Ti3Ir2PdAl3 (P-62m)

This crystal was built from Ti3Ir2NiAl3 (P-62m) by replacing Ni by Pd.

r2SCAN: meta-GGA DFT (our DFT code), gave the structure
HSE06: hybrid DFT (our DFT code), relaxed for itself
PBEsol: plane-wave DFT (our DFT code), relaxed for itself

Computing times, on virtual CPUs of a shared AMD EPYC server
Method | k-points | One run
r2SCAN (our DFT code) | 5×5×11 | 42 s on 1 CPU
PBEsol (our DFT code) | 5×5×11 | 26 s on 1 CPU
r2SCAN (our DFT code, second run) | 5×5×11 | 30 s on 1 CPU
TM (VASP) | 5×5×11 | not given
HSE06 (our DFT code) | 5×5×10 | 84 s on 4 CPUs
One run is the wall time to compute the 9-atom cell from scratch, at fixed geometry with those k-points, plus any analysis of its bands, orbitals and charges, which differs between methods.

HSE06 tends to make a metal's bands too wide and its moments too large, so a GGA is often nearer to measurement. The density of states is a broadened average over interpolated bands, and can be 20% or more from the value at the Fermi level itself.

Property | Method and value
Formation energy (eV/atom) | r2SCAN gives −0.888, HSE06 gives −0.979, PBEsol gives −0.818
Volume per atom (Å³) | r2SCAN gives 15.27, HSE06 gives 15.15, PBEsol gives 15.04
Bulk modulus (GPa) | HSE06 gives 187, PBEsol gives 181
Density of states at E_F (states/eV per atom) | r2SCAN gives 0.26, HSE06 gives 0.14, PBEsol gives 0.41
Shear modulus (GPa) | HSE06 gives 96, PBEsol gives 84
Debye temperature from elasticity (K) | HSE06 gives 446, PBEsol gives 416

It has no band gap in r2SCAN, and the states at the Fermi level are mainly Ti d and Al p. It has none in HSE06 either. The machine-learned potential SevenNet-l3i5 disagrees on the shear modulus, giving 41 GPa.

At 0 K, r2SCAN finds no imaginary vibration at the zone centre, though the machine-learned potential SevenNet-l3i5 finds it unstable, with imaginary vibration in a supercell of 36 atoms (down to 35i cm⁻¹).

The crystal is hexagonal (P-62m). Its primitive cell in fractional coordinates:
a, b, c = 7.235, 7.235, 3.031 Å; α, β, γ = 90°, 90°, 120°
Al 0 0.2779 0.5
Al 0.2779 0 0.5
Al 0.7221 0.7221 0.5
Ti 0 0.6055 0
Ti 0.6055 0 0
Ti 0.3945 0.3945 0
Pd 0 0 0
Ir 0.6667 0.3333 0.5
Ir 0.3333 0.6667 0.5